Relaxed structures: In3Ga2P4As

One point defect at a time was put into In3Ga2P4As: P vacancy (site 2 of 4); In-on-Ga antisite (site 1 of 2); Cu interstitial. The perfect cell has 30 atoms. Its lattice was held, and the atoms relaxed.

In3Ga2P4As (Cm), relaxed in r2SCAN:
{"group": "Cm", "cell": {"a": 13.463, "b": 4.065, "c": 10.001, "beta": 119.16}, "sites": [["As", "2a", 0.2949, 0.5, 0.9502], ["Ga", "2a", 0.104, 0.5, 0.4015], ["Ga", "2a", 0.3963, 0, 0.5969], ["In", "2a", 0.0035, 0, 0.0001], ["In", "2a", 0.1887, 0, 0.7796], ["In", "2a", 0.308, 0.5, 0.2196], ["P", "2a", 0.1025, 0.5, 0.1638], ["P", "2a", 0.2, 0, 0.5316], ["P", "2a", 0.4174, 0, 0.3738], ["P", "2a", 0.4847, 0.5, 0.7329]]}

In3Ga2P4As (Cm), relaxed in PBEsol:
{"group": "Cm", "cell": {"a": 13.413, "b": 4.052, "c": 9.959, "beta": 119.21}, "sites": [["As", "2a", 0.295, 0.5, 0.9503], ["Ga", "2a", 0.1039, 0.5, 0.4016], ["Ga", "2a", 0.3963, 0, 0.5972], ["In", "2a", 0.0038, 0, 0.0001], ["In", "2a", 0.1885, 0, 0.7792], ["In", "2a", 0.308, 0.5, 0.22], ["P", "2a", 0.1025, 0.5, 0.1636], ["P", "2a", 0.1998, 0, 0.5313], ["P", "2a", 0.4173, 0, 0.3739], ["P", "2a", 0.4847, 0.5, 0.7329]]}

A neutral P vacancy (site 2 of 4) in In3Ga2P4As (Cm), 30-atom cell, relaxed in r2SCAN:
29
Lattice="-6.7314 -6.0972 -0.0088 -6.7314 6.0972 -0.0088 4.8843 0 -8.7267" pbc="T T T"
P -1.24 0 -7.386
P -1.223 -4.093 -7.294
P -1.223 4.093 -7.294
In 1.275 0 -6.827
In -5.481 -1.601 -6.614
In -5.481 1.601 -6.614
P -4.835 -3.942 -5.538
P -4.835 3.942 -5.538
Ga -2.472 -4.067 -5.285
Ga -2.472 4.067 -5.285
Ga -2.001 0 -5.209
P -1.771 -2.059 -4.071
P -8.57 0 -4.133
P -1.771 2.059 -4.071
Ga -6.217 0 -3.72
Ga -6.125 -4.067 -3.544
Ga -6.125 4.067 -3.544
P -5.669 -2.001 -2.407
P -5.669 2.001 -2.407
P 1.117 0 -2.341
In -3.168 -2.063 -1.892
In -9.81 0 -1.895
In -3.168 2.063 -1.892
As -2.528 0 -0.468
As -9.294 -2.02 -0.342
As -9.294 2.02 -0.342
In -6.7 -2.088 -0.038
In -13.43 0 -0.024
In -6.7 2.088 -0.038

A neutral P vacancy (site 2 of 4) in In3Ga2P4As (Cm), 30-atom cell, relaxed in PBEsol:
29
Lattice="-6.7066 -6.0775 -0.007 -6.7066 6.0775 -0.007 4.8685 0 -8.6882" pbc="T T T"
P -1.235 0 -7.364
P -1.202 -4.077 -7.263
P -1.202 4.077 -7.263
In 1.264 0 -6.798
In -5.453 -1.597 -6.55
In -5.453 1.597 -6.55
P -4.819 -3.935 -5.514
P -4.819 3.935 -5.514
Ga -2.46 -4.053 -5.263
Ga -2.46 4.053 -5.263
Ga -2.046 0 -5.196
P -1.77 -2.055 -4.052
P -8.533 0 -4.118
P -1.77 2.055 -4.052
Ga -6.182 0 -3.725
Ga -6.107 -4.063 -3.527
Ga -6.107 4.063 -3.527
P -5.65 -1.993 -2.408
P -5.65 1.993 -2.408
P 1.126 0 -2.327
In -3.159 -2.062 -1.883
In -9.757 0 -1.879
In -3.159 2.062 -1.883
As -2.514 0 -0.468
As -9.265 -2.014 -0.316
As -9.265 2.014 -0.316
In -6.67 -2.08 -0.044
In -13.369 0 -0.017
In -6.67 2.08 -0.044

A neutral In-on-Ga antisite (site 1 of 2) in In3Ga2P4As (Cm), 30-atom cell, relaxed in r2SCAN:
30
Lattice="-6.7314 -6.0972 -0.0088 -6.7314 6.0972 -0.0088 4.8843 0 -8.7267" pbc="T T T"
In -1.784 -2.05 -8.693
In -1.784 2.05 -8.693
P -1.279 -4.089 -7.284
P -1.223 0 -7.315
P -1.279 4.089 -7.284
In -5.51 -2.038 -6.856
In -5.51 2.038 -6.856
In 1.255 0 -6.816
P -4.711 0 -5.588
P -4.81 -4.05 -5.483
P -4.81 4.05 -5.483
Ga -2.371 0 -5.26
Ga -2.446 -4.056 -5.233
Ga -2.446 4.056 -5.233
P -1.749 -2.031 -4.107
P -8.622 0 -4.115
P -1.749 2.031 -4.107
Ga -6.165 -4.092 -3.528
In -6.159 0 -3.505
Ga -6.165 4.092 -3.528
P -5.593 -2.158 -2.267
P 1.07 0 -2.325
P -5.593 2.158 -2.267
In -3.079 -2.054 -1.932
In -9.888 0 -1.916
In -3.079 2.054 -1.932
As -9.219 -2.024 -0.451
As -2.536 0 -0.455
As -9.219 2.024 -0.451
In -13.446 0 -0.019

A neutral In-on-Ga antisite (site 1 of 2) in In3Ga2P4As (Cm), 30-atom cell, relaxed in PBEsol:
30
Lattice="-6.7066 -6.0775 -0.007 -6.7066 6.0775 -0.007 4.8685 0 -8.6882" pbc="T T T"
In -1.769 -2.043 -8.653
In -1.769 2.043 -8.653
P -1.272 -4.077 -7.253
P -1.214 0 -7.283
P -1.272 4.077 -7.253
In -5.49 -2.031 -6.821
In 1.252 0 -6.78
In -5.49 2.031 -6.821
P -4.696 0 -5.56
P -4.792 -4.036 -5.456
P -4.792 4.036 -5.456
Ga -2.436 -4.042 -5.208
Ga -2.363 0 -5.234
Ga -2.436 4.042 -5.208
P -1.743 -2.024 -4.091
P -8.59 0 -4.095
P -1.743 2.024 -4.091
Ga -6.143 -4.078 -3.507
In -6.137 0 -3.486
Ga -6.143 4.078 -3.507
P -5.571 -2.149 -2.255
P 1.067 0 -2.313
P -5.571 2.149 -2.255
In -3.066 -2.048 -1.926
In -9.851 0 -1.907
In -3.066 2.048 -1.926
As -2.527 0 -0.451
As -9.182 -2.018 -0.446
As -9.182 2.018 -0.446
In -13.394 0 -0.016

A neutral Cu interstitial in In3Ga2P4As (Cm), 30-atom cell, relaxed in r2SCAN:
31
Lattice="-6.7314 -6.0972 -0.0088 -6.7314 6.0972 -0.0088 4.8843 0 -8.7267" pbc="T T T"
Cu -3.758 0 -7.685
P -1.359 -4.079 -7.32
P -1.353 0 -7.348
P -1.359 4.079 -7.32
In -5.618 -2.074 -6.809
In 1.171 0 -6.828
In -5.618 2.074 -6.809
P -4.854 -4.075 -5.479
P -4.84 0 -5.493
P -4.854 4.075 -5.479
Ga -2.483 -4.067 -5.242
Ga -2.447 0 -5.209
Ga -2.483 4.067 -5.242
P -1.811 -2.047 -4.123
P -8.555 0 -4.131
P -1.811 2.047 -4.123
Ga -6.232 -4.074 -3.541
Ga -6.252 0 -3.53
Ga -6.232 4.074 -3.541
P -5.704 -2.04 -2.386
P -5.704 2.04 -2.386
P 1.012 0 -2.349
In -3.191 -2.017 -1.976
In -9.938 0 -1.988
In -3.191 2.017 -1.976
As -9.326 -2.029 -0.454
As -2.604 0 -0.463
As -9.326 2.029 -0.454
In -6.723 -2.074 -0.056
In -6.723 2.074 -0.056
In -0.037 0 -0.029

A neutral Cu interstitial in In3Ga2P4As (Cm), 30-atom cell, relaxed in PBEsol:
31
Lattice="-6.7066 -6.0775 -0.007 -6.7066 6.0775 -0.007 4.8685 0 -8.6882" pbc="T T T"
Cu -3.741 0 -7.651
P -1.35 -4.066 -7.29
P -1.344 0 -7.317
P -1.35 4.066 -7.29
In -5.595 -2.064 -6.774
In 1.167 0 -6.79
In -5.595 2.064 -6.774
P -4.836 -4.061 -5.45
P -4.821 0 -5.465
P -4.836 4.061 -5.45
Ga -2.473 -4.055 -5.219
Ga -2.439 0 -5.186
Ga -2.473 4.055 -5.219
P -1.804 -2.041 -4.107
P -8.525 0 -4.112
P -1.804 2.041 -4.107
Ga -6.209 -4.062 -3.519
Ga -6.231 0 -3.511
Ga -6.209 4.062 -3.519
P -5.682 -2.033 -2.374
P -5.682 2.033 -2.374
P 1.011 0 -2.338
In -3.179 -2.008 -1.971
In -9.897 0 -1.975
In -3.179 2.008 -1.971
As -2.595 0 -0.457
As -9.291 -2.024 -0.448
As -9.291 2.024 -0.448
In -6.695 -2.064 -0.054
In -6.695 2.064 -0.054
In -0.033 0 -0.029
